Relaxed structures: La4CuPdSn8

In La4CuPdSn8, every Cu atom was replaced by Ni, Ag or Au. Each began in the structure of La4CuPdSn8, and the atoms and the lattice relaxed within its symmetry.

La4CuPdSn8 (Cm), relaxed in r2SCAN (VASP):
{"group": "Cm", "cell": {"a": 9.068, "b": 9.005, "c": 9.587, "beta": 103.67}, "sites": [["Cu", "2a", 0.11, 0.5, 0.4418], ["La", "2a", 0.001, 0.5, 0.0029], ["La", "2a", 0.0028, 0, 0.0137], ["La", "4b", 0.3959, 0.2494, 0.5838], ["Pd", "2a", 0.1053, 0, 0.422], ["Sn", "2a", 0.1758, 0, 0.706], ["Sn", "2a", 0.1795, 0.5, 0.7121], ["Sn", "2a", 0.3107, 0.5, 0.2777], ["Sn", "2a", 0.3278, 0, 0.2772], ["Sn", "4b", 0.0704, 0.2596, 0.2805], ["Sn", "4b", 0.2255, 0.2483, 0.902]]}

La4CuPdSn8 (Cm), relaxed in PBEsol (VASP):
{"group": "Cm", "cell": {"a": 9.01, "b": 8.963, "c": 9.303, "beta": 103.96}, "sites": [["Cu", "2a", 0.109, 0.5, 0.4364], ["La", "2a", 0.0002, 0.5, 0.9999], ["La", "2a", 0.002, 0, 0.0091], ["La", "4b", 0.3963, 0.2494, 0.5857], ["Pd", "2a", 0.1052, 0, 0.4204], ["Sn", "2a", 0.1758, 0, 0.7096], ["Sn", "2a", 0.1795, 0.5, 0.7131], ["Sn", "2a", 0.3117, 0.5, 0.2743], ["Sn", "2a", 0.3256, 0, 0.2741], ["Sn", "4b", 0.0687, 0.2577, 0.2756], ["Sn", "4b", 0.2288, 0.2491, 0.9133]]}

La4NiPdSn8 (Cm), relaxed in PBEsol (VASP):
{"group": "Cm", "cell": {"a": 9.058, "b": 9.019, "c": 9.124, "beta": 104.36}, "sites": [["La", "2a", 0.0005, 0.5, 0.0021], ["La", "2a", 0.0025, 0, 0.0096], ["La", "4b", 0.3967, 0.2494, 0.5869], ["Ni", "2a", 0.1046, 0.5, 0.4204], ["Pd", "2a", 0.1052, 0, 0.4213], ["Sn", "2a", 0.1767, 0.5, 0.7016], ["Sn", "2a", 0.1774, 0, 0.714], ["Sn", "2a", 0.3127, 0.5, 0.2774], ["Sn", "2a", 0.3255, 0, 0.2768], ["Sn", "4b", 0.0695, 0.2565, 0.2769], ["Sn", "4b", 0.2294, 0.2522, 0.9176]]}

La4AgPdSn8 (Cm), relaxed in PBEsol (VASP):
{"group": "Cm", "cell": {"a": 9.006, "b": 8.973, "c": 9.492, "beta": 103.68}, "sites": [["Ag", "2a", 0.1105, 0.5, 0.442], ["La", "2a", 0.0006, 0, 0.0046], ["La", "2a", 0.0014, 0.5, 0.0031], ["La", "4b", 0.3966, 0.2498, 0.5862], ["Pd", "2a", 0.1062, 0, 0.4263], ["Sn", "2a", 0.1773, 0, 0.7097], ["Sn", "2a", 0.1817, 0.5, 0.7252], ["Sn", "2a", 0.3167, 0.5, 0.2685], ["Sn", "2a", 0.3173, 0, 0.2687], ["Sn", "4b", 0.0671, 0.2507, 0.2695], ["Sn", "4b", 0.2287, 0.2464, 0.9133]]}

La4PdAuSn8 (Cm), relaxed in PBEsol (VASP):
{"group": "Cm", "cell": {"a": 8.975, "b": 8.969, "c": 9.522, "beta": 103.61}, "sites": [["Au", "2a", 0.1103, 0.5, 0.4443], ["La", "2a", 0.0004, 0, 0.0045], ["La", "2a", 0.0018, 0.5, 0.0038], ["La", "4b", 0.3961, 0.2498, 0.5841], ["Pd", "2a", 0.1064, 0, 0.4271], ["Sn", "2a", 0.1773, 0, 0.7095], ["Sn", "2a", 0.1826, 0.5, 0.727], ["Sn", "2a", 0.3169, 0.5, 0.269], ["Sn", "2a", 0.317, 0, 0.2684], ["Sn", "4b", 0.0675, 0.2505, 0.2694], ["Sn", "4b", 0.2283, 0.2457, 0.9127]]}
